Relaxed structures: Zr4Ru

In Zr4Ru, a fraction x of the Ru atoms was replaced by Os. Every composition used one cell of 10 atoms with 2 of these sites, and the atoms and the lattice relaxed.

Zr4Ru (P-1), relaxed in r2SCAN (our DFT code):
{"group": "P-1", "cell": {"a": 3.312, "b": 5.83, "c": 5.831, "alpha": 85.38, "beta": 73.51, "gamma": 73.51}, "sites": [["Ru", "1a", 0, 0, 0], ["Zr", "2i", 0.2238, 0.3617, 0.1908], ["Zr", "2i", 0.4144, 0.8091, 0.362]]}

Zr4Ru (P-1), relaxed in PBEsol (our DFT code):
{"group": "P-1", "cell": {"a": 3.269, "b": 5.756, "c": 5.759, "alpha": 85.38, "beta": 73.52, "gamma": 73.52}, "sites": [["Ru", "1a", 0, 0, 0], ["Zr", "2i", 0.2221, 0.364, 0.1918], ["Zr", "2i", 0.4141, 0.8078, 0.3642]]}

Zr4Ru (P-1), relaxed in BEEF-vdW (VASP):
{"group": "P-1", "cell": {"a": 3.322, "b": 5.842, "c": 5.843, "alpha": 85.36, "beta": 73.49, "gamma": 73.5}, "sites": [["Ru", "1a", 0, 0, 0], ["Zr", "2i", 0.222, 0.3639, 0.1921], ["Zr", "2i", 0.4141, 0.8078, 0.364]]}

Zr4Ru (P-1), relaxed in HSE06 (our DFT code):
{"group": "P-1", "cell": {"a": 3.294, "b": 5.837, "c": 5.837, "alpha": 85.41, "beta": 73.64, "gamma": 73.63}, "sites": [["Ru", "1a", 0, 0, 0], ["Zr", "2i", 0.2257, 0.3598, 0.1893], ["Zr", "2i", 0.4146, 0.8107, 0.3598]]}

Zr8OsRu (P-1), relaxed in PBEsol (our DFT code):
{"group": "P-1", "cell": {"a": 5.766, "b": 5.768, "c": 6.534, "alpha": 73.57, "beta": 73.55, "gamma": 85.41}, "sites": [["Os", "1a", 0, 0, 0], ["Ru", "1b", 0, 0, 0.5], ["Zr", "2i", 0.1917, 0.3634, 0.6111], ["Zr", "2i", 0.1922, 0.3655, 0.1107], ["Zr", "2i", 0.3637, 0.808, 0.707], ["Zr", "2i", 0.3648, 0.8088, 0.2065]]}

Zr8OsRu (P-1), relaxed in BEEF-vdW (VASP):
{"group": "P-1", "cell": {"a": 5.848, "b": 5.849, "c": 6.639, "alpha": 73.53, "beta": 73.51, "gamma": 85.39}, "sites": [["Os", "1a", 0, 0, 0], ["Ru", "1b", 0, 0, 0.5], ["Zr", "2i", 0.1917, 0.363, 0.6116], ["Zr", "2i", 0.1922, 0.3649, 0.1104], ["Zr", "2i", 0.3634, 0.8079, 0.7074], ["Zr", "2i", 0.3644, 0.8086, 0.2063]]}

Zr8OsRu (P-1), relaxed in HSE06 (our DFT code):
{"group": "P-1", "cell": {"a": 5.847, "b": 5.847, "c": 6.588, "alpha": 73.65, "beta": 73.63, "gamma": 85.42}, "sites": [["Os", "1a", 0, 0, 0], ["Ru", "1b", 0, 0, 0.5], ["Zr", "2i", 0.1887, 0.6394, 0.7931], ["Zr", "2i", 0.1895, 0.641, 0.2923], ["Zr", "2i", 0.3586, 0.1887, 0.6131], ["Zr", "2i", 0.3608, 0.1893, 0.1122]]}

Zr4Os (P-1), relaxed in r2SCAN (our DFT code):
{"group": "P-1", "cell": {"a": 3.31, "b": 5.847, "c": 5.848, "alpha": 85.39, "beta": 73.56, "gamma": 73.58}, "sites": [["Os", "1a", 0, 0, 0], ["Zr", "2i", 0.2238, 0.3618, 0.1902], ["Zr", "2i", 0.4142, 0.8098, 0.3618]]}

Zr4Os (P-1), relaxed in PBEsol (our DFT code):
{"group": "P-1", "cell": {"a": 3.266, "b": 5.772, "c": 5.776, "alpha": 85.4, "beta": 73.58, "gamma": 73.58}, "sites": [["Os", "1a", 0, 0, 0], ["Zr", "2i", 0.2218, 0.3648, 0.1912], ["Zr", "2i", 0.413, 0.8084, 0.365]]}

Zr4Os (P-1), relaxed in BEEF-vdW (VASP):
{"group": "P-1", "cell": {"a": 3.317, "b": 5.853, "c": 5.856, "alpha": 85.42, "beta": 73.55, "gamma": 73.55}, "sites": [["Os", "1a", 0, 0, 0], ["Zr", "2i", 0.222, 0.1916, 0.3642], ["Zr", "2i", 0.4137, 0.364, 0.8088]]}

Zr4Os (P-1), relaxed in HSE06 (our DFT code):
{"group": "P-1", "cell": {"a": 3.296, "b": 5.853, "c": 5.854, "alpha": 85.44, "beta": 73.67, "gamma": 73.66}, "sites": [["Os", "1a", 0, 0, 0], ["Zr", "2i", 0.2259, 0.1886, 0.3597], ["Zr", "2i", 0.4142, 0.3598, 0.8114]]}
